Relaxed structures: Cs2ZnF5

In Cs2ZnF5, a fraction x of the F atoms was replaced by Cl. Every composition used one cell of 8 atoms with 5 of these sites, and the atoms and the lattice relaxed.

Cs2ZnF5 (P4/mmm), relaxed in r2SCAN (VASP):
{"group": "P4/mmm", "cell": {"a": 6.421, "c": 4.125}, "sites": [["Cs", "2e", 0, 0.5, 0.5], ["F", "1b", 0, 0, 0.5], ["F", "4j", 0.2099, 0.2099, 0], ["Zn", "1a", 0, 0, 0]]}

Cs2ZnF5 (P4/mmm), relaxed in PBEsol (VASP):
{"group": "P4/mmm", "cell": {"a": 6.377, "c": 4.11}, "sites": [["Cs", "2e", 0, 0.5, 0.5], ["F", "1b", 0, 0, 0.5], ["F", "4j", 0.2122, 0.2122, 0], ["Zn", "1a", 0, 0, 0]]}

Cs2ZnF5 (P4/mmm), relaxed in LDA (SIESTA):
{"group": "P4/mmm", "cell": {"a": 6.109, "c": 4.049}, "sites": [["Cs", "2e", 0, 0.5, 0.5], ["F", "1b", 0, 0, 0.5], ["F", "4j", 0.2195, 0.2195, 0], ["Zn", "1a", 0, 0, 0]]}

Cs2ZnCl2F3 (Cmmm), unstable to distortion according to a learned potential, relaxed in PBEsol (VASP):
{"group": "Cmmm", "cell": {"a": 7.706, "b": 10.93, "c": 4.203}, "sites": [["Cl", "4g", 0.1751, 0.5, 0], ["Cs", "4f", 0.25, 0.25, 0.5], ["F", "2d", 0, 0, 0.5], ["F", "4i", 0, 0.1742, 0], ["Zn", "2a", 0, 0, 0]]}

Cs2ZnCl2F3 (Cmmm), unstable to distortion according to a learned potential, relaxed in LDA (SIESTA):
{"group": "Cmmm", "cell": {"a": 7.592, "b": 10.496, "c": 4.125}, "sites": [["Cl", "4g", 0.1732, 0.5, 0], ["Cs", "4f", 0.25, 0.25, 0.5], ["F", "2d", 0, 0, 0.5], ["F", "4i", 0, 0.18, 0], ["Zn", "2a", 0, 0, 0]]}

Cs2ZnCl3F2 (Amm2), unstable to distortion according to a learned potential, relaxed in PBEsol (VASP):
{"group": "Amm2", "cell": {"a": 4.334, "b": 9.249, "c": 10.417}, "sites": [["Cl", "2a", 0, 0, 0.7815], ["Cl", "4d", 0, 0.2446, 0.5023], ["Cs", "4e", 0.5, 0.2124, 0.2495], ["F", "2a", 0, 0, 0.1936], ["F", "2b", 0.5, 0, 0.0138], ["Zn", "2a", 0, 0, 0.0074]]}

Cs2ZnCl3F2 (Amm2), unstable to distortion according to a learned potential, relaxed in LDA (SIESTA) (doubtful: it relaxed to a cell whose proportions differ from the given one's by over 8%):
{"group": "Amm2", "cell": {"a": 4.35, "b": 8.629, "c": 9.841}, "sites": [["Cl", "2a", 0, 0, 0.7675], ["Cl", "4d", 0, 0.2225, 0.5056], ["Cs", "4e", 0.5, 0.2116, 0.2532], ["F", "2a", 0, 0, 0.2009], ["F", "2b", 0.5, 0, 0.007], ["Zn", "2a", 0, 0, 0.0069]]}

Cs2ZnCl4F (P4/mmm), unstable to distortion according to a learned potential, relaxed in PBEsol (VASP):
{"group": "P4/mmm", "cell": {"a": 7.313, "c": 4.401}, "sites": [["Cl", "4j", 0.2277, 0.2277, 0], ["Cs", "2e", 0, 0.5, 0.5], ["F", "1b", 0, 0, 0.5], ["Zn", "1a", 0, 0, 0]]}

Cs2ZnCl5 (P4/mmm), unstable to distortion according to a learned potential, relaxed in PBEsol (VASP):
{"group": "P4/mmm", "cell": {"a": 6.898, "c": 5.159}, "sites": [["Cl", "1b", 0, 0, 0.5], ["Cl", "4j", 0.2417, 0.2417, 0], ["Cs", "2e", 0, 0.5, 0.5], ["Zn", "1a", 0, 0, 0]]}

Cs2ZnCl5 (P4/mmm), unstable to distortion according to a learned potential, relaxed in LDA (SIESTA):
{"group": "P4/mmm", "cell": {"a": 6.644, "c": 5.057}, "sites": [["Cl", "1b", 0, 0, 0.5], ["Cl", "4j", 0.2521, 0.2521, 0], ["Cs", "2e", 0, 0.5, 0.5], ["Zn", "1a", 0, 0, 0]]}
